Hf3VO8 (C2/m)

Hf3VO8 was modelled from Ti3VO8 (C2/m; itself made from TiO2 by substitution) by replacing Ti by Hf.

Method
We optimised the atoms and lattice with plane-wave PBEsol in VASP, keeping the symmetry. We then ran SCAN (VASP) on the result. For comparison we relaxed it with the machine-learned potential SevenNet-l3i5.

Computing times, on virtual CPUs of a shared server
Method | k-points | One run
PBEsol (VASP) | 6×6×7 | 2.6 min on 8 CPUs
SCAN (VASP) | 6×6×7 | 4.9 min on 12 CPUs
SevenNet-l3i5 | n/a | under 1 s on 1 CPU
One run is the wall time to compute the 12-atom cell from scratch, at fixed geometry with those k-points, plus any analysis of its bands, orbitals and charges, which differs between methods.

The spins were started parallel, and another order may lie lower.

Properties
Property | Method and value
Band gap (eV) | PBEsol gives 0.00, SCAN gives 0.52
Formation energy (eV/atom) | PBEsol gives −3.275
Spin moment per atom (μB) | PBEsol gives 0.08, SCAN gives 0.08
Volume per atom (Å³) | PBEsol gives 11.68, SevenNet-l3i5 gives 12.11
Bulk modulus (GPa) | SevenNet-l3i5 gives 212

It has no band gap in PBEsol, and the states at the Fermi level are mainly V d.

Stability
At 0 K, SevenNet-l3i5 finds no imaginary vibration in a supercell of 24 atoms.

Structure
The crystal is monoclinic (C2/m). Its primitive cell in extended XYZ format, in Å:
12
Lattice="3.1308 4.7155 -0.0019 -3.1308 4.7155 -0.0019 0 0.0209 4.7452" pbc="T T T"
O -1.653 3.817 1.472
O 0 6.108 0.872
O 0 3.344 3.87
O -1.653 5.635 3.27
O 1.653 3.817 1.472
O 0 1.412 1.011
O 0 8.04 3.73
O 1.653 5.635 3.27
Hf 0 4.726 2.371
Hf 1.565 2.358 -0.001
Hf -1.565 2.358 -0.001
V 0 0.01 2.373